Trigonal BaIrSiO6 from first principles

This crystal was built from BaIrGeO6 (P312) by replacing Ge by Si.

The geometry is from r2SCAN (VASP, 520 eV cutoff) under symmetry constraints. Single-point runs followed with PBEsol+SOC (VASP). Values from PBEsol (VASP) and the machine-learned potential SevenNet-l3i5 follow a separate relaxation.

Computing times, on virtual CPUs of a shared Intel Xeon server
Method | k-points | One run
r2SCAN (VASP) | 7×7×6 | not given
r2SCAN (GPAW) | 7×7×6 | 4.2 min on 8 CPUs
PBEsol (VASP) | 7×7×6 | not given
PBEsol+SOC (VASP) | 7×7×6 | not given
revTPSS (VASP) | 7×7×6 | not given
TM (VASP) | 7×7×6 | not given
HSE06 (VASP) | 6×6×6 | not given
SevenNet-l3i5 | n/a | under 1 s on 1 CPU
One run is the wall time to compute the 9-atom cell from scratch, at fixed geometry with those k-points, plus any analysis of its bands, orbitals and charges, which differs between methods. HSE06 (VASP) takes its exact exchange from every second k-point along each axis.

r2SCAN tends to overstate a metal's moments. r2SCAN often misses the gap of magnetic compounds like this one. The density of states is a broadened average over interpolated bands, and can be 20% or more from the value at the Fermi level itself. The spins were started parallel, and another order may lie lower.

The crystal is trigonal (P312). Its primitive cell in POSCAR format:
BaIrSiO6
1.0
-2.4962 4.3236 0
-2.4962 -4.3236 0
0 0 5.7988
O Si Ba Ir
6 1 1 1
Direct
0.0224 0.3921 0.6772
0.6079 0.6302 0.6772
0.3698 0.9776 0.6772
0.6079 0.9776 0.3228
0.3698 0.3921 0.3228
0.0224 0.6302 0.3228
0.3333 0.6667 0.5
0 0 0
0.6667 0.3333 0.5

At 0 K, SevenNet-l3i5 finds no imaginary vibration in a supercell of 72 atoms.

Formation energy (eV/atom): r2SCAN gives −2.051, SevenNet-l3i5 gives −1.860
Spin moment per atom (μB): r2SCAN gives 0.33, PBEsol gives 0.15, PBEsol+SOC gives 0.13
Volume per atom (Å³): r2SCAN gives 13.91, SevenNet-l3i5 gives 14.18
Bulk modulus (GPa): SevenNet-l3i5 gives 102
Density of states at E_F (states/eV per atom): r2SCAN gives 0.19, PBEsol gives 0.63, PBEsol+SOC gives 0.46

It has no band gap in r2SCAN, and the states at the Fermi level are mainly O p and Ir d.